Monoclinic Ga2ClBr5 from first principles

This crystal was derived from B2ClBr5 (Pm) by replacing B by Ga.

We optimised the atoms and lattice with plane-wave HSE06+D3 in VASP, keeping the symmetry. We then ran G0W0@r2SCAN (VASP) on the result. For comparison we relaxed it with r2SCAN+D3(BJ) (VASP).

Computing times, on virtual CPUs of a shared AMD EPYC server
Method | k-points | One run
HSE06+D3 (VASP) | 3×3×3 | not given
r2SCAN+D3(BJ) (VASP) | 4×4×4 | not given
TASK (GPAW) | 4×4×4 | 6.6 min on 2 CPUs
r2SCANh (VASP) | 3×2×3 | not given
G0W0@r2SCAN (VASP) | 2×2×2 | not given
evGW0@r2SCAN (VASP) | 2×2×2 | not given
G0W0+BSE (VASP) | 4×3×4 | not given
One run is the wall time to compute the 8-atom cell from scratch, at fixed geometry with those k-points, plus any analysis of its bands, orbitals and charges, which differs between methods. Semilocal runs correct the energies, forces and stresses of HSE06+D3 (VASP) for a coarse k-mesh, and a single run's time leaves them out. The time of a method with +BSE in its name includes its semilocal bands and screening, but not the run whose gap it borrows.

The G0W0@r2SCAN gap is rough, as its basis and k-mesh aren't fully converged. The formation energy's elemental references include the Br2 molecule. HSE06+D3 (VASP): In tests on layered crystals, this functional mostly had a layer's own lattice within 1%, but put the layers 2 to 3% too far apart. The HSE06+D3 k-mesh is coarse, which can put its gap about 0.05 eV off.

The crystal is monoclinic (Pm). Its primitive cell in extended XYZ format, in Å:
8
Lattice="6.9426 0 0.0171 0 7.0985 0 -3.4544 0 6.0388" pbc="T T T"
Ga 0.028 0 0.02
Ga 3.483 3.549 2.004
Cl 5.596 3.549 2.036
Br 1.261 0 6.033
Br 1.102 0 2.002
Br -2.262 0 4.128
Br 2.331 3.549 3.938
Br 2.406 3.549 0.026

Method | Band gap (eV) | Formation energy (eV/atom) | Volume per atom (Å³) | Harmonic-mean electron mass (m_e)
HSE06+D3 | 4.70 | n/a | 37.25 | n/a
G0W0@r2SCAN | 6.41 | n/a | n/a | n/a
r2SCAN+D3(BJ) | 3.72 | −1.077 | 32.51 | 0.521

In HSE06+D3 the gap is indirect; the valence edge is mainly Br p; the conduction edge is mainly Br p and Ga s. The self-consistent evGW0@r2SCAN in the program VASP gives a band gap of 6.75 eV. Local-orbital PBEsol+D3(BJ) in the program SIESTA disagrees on the harmonic-mean electron mass, giving 0.744 m_e. Excitons were added by the Bethe-Salpeter equation (G0W0+BSE, in VASP), on PBEsol bands moved rigidly to the gap of G0W0@r2SCAN. In tests, such excitons' binding energies lay up to 35% above those of published calculations. The ions are held still. In a polar crystal their screening weakens the real binding, at times severalfold if it is well under 1 eV. The equation's k-mesh and limited bands can put its refractive index 5% off, or 10% near the absorption edge. Too narrow a borrowed gap puts the excitons too low by as much, and an index too high. In G0W0+BSE, the lowest direct exciton's binding energy is 1.75 eV, the lowest bright exciton's energy is 5.07 eV and the mean refractive index at 589 nm is 1.75. The binding energy counts from the smallest direct gap, and that exciton is dark or weak.

At 0 K, the machine-learned potential PET-OMat-S+D3(BJ) finds no imaginary vibration in a supercell of 64 atoms.